Crystal record: Ag2In2Se3S (Pc)

This crystal was built from AgInS2 (Pna21) by replacing 75% of the S by Se in an ordered pattern.

We optimised the atoms and lattice with plane-wave HSE06 in VASP, keeping the symmetry. For comparison we relaxed it with r2SCAN (VASP) and the machine-learned potential MACE-MPA-0.

Computing times, on virtual CPUs of a shared Intel Xeon server
Method | k-points | One run
HSE06 (VASP) | 2×2×2 | 6 min on 16 CPUs
r2SCAN (VASP) | 4×3×4 | 3.7 min on 6 CPUs
MS1 (VASP) | 4×3×4 | 5.3 min on 4 CPUs
HSE12s (VASP) | 2×2×2 | 3.5 min on 16 CPUs
MACE-MPA-0 | n/a | under 1 s on 1 CPU
One run is the wall time to compute the 16-atom cell from scratch, at fixed geometry with those k-points, plus any analysis of its bands, orbitals and charges, which differs between methods. Semilocal runs correct the energies, forces and stresses of HSE06 (VASP) for a coarse k-mesh, and a single run's time leaves them out.

The formation energy's elemental references include the S8 molecule. The HSE06 k-mesh is coarse, which can put its gap about 0.1 eV off.

The crystal is monoclinic (Pc). Its primitive cell in fractional coordinates:
a, b, c = 7.336, 8.587, 6.957 Å; α, β, γ = 90.35°, 90°, 90°
Se 0.0732 0.623 0.374
Se 0.4268 0.123 0.874
Se 0.0873 0.1226 0.3855
Se 0.9079 0.8721 0.8858
Se 0.4127 0.6226 0.8855
Se 0.5921 0.3721 0.3858
S 0.933 0.3815 0.868
S 0.567 0.8815 0.368
Ag 0.0822 0.1339 0.0016
Ag 0.8911 0.8726 0.5021
Ag 0.4178 0.6339 0.5016
Ag 0.6089 0.3726 0.0021
In 0.0746 0.6217 0.9997
In 0.9267 0.3725 0.5094
In 0.4254 0.1217 0.4997
In 0.5733 0.8725 0.0094

At 0 K, MACE-MPA-0 finds no imaginary vibration at the zone centre.

Property | HSE06 | r2SCAN | MACE-MPA-0
Band gap (eV) | 1.27 | 0.64 | n/a
Formation energy (eV/atom) | −0.554 | −0.543 | −0.437
Volume per atom (Å³) | 27.39 | 27.18 | 28.27
Bulk modulus (GPa) | n/a | n/a | 42

In HSE06 the gap is direct; the valence edge is mainly Se p and Ag d; the conduction edge is mainly In s, Se s and Ag s. PBEsol in the program VASP disagrees on the band gap, giving 0.10 eV. Local-orbital WC in the program SIESTA disagrees on the band gap, giving 0.27 eV.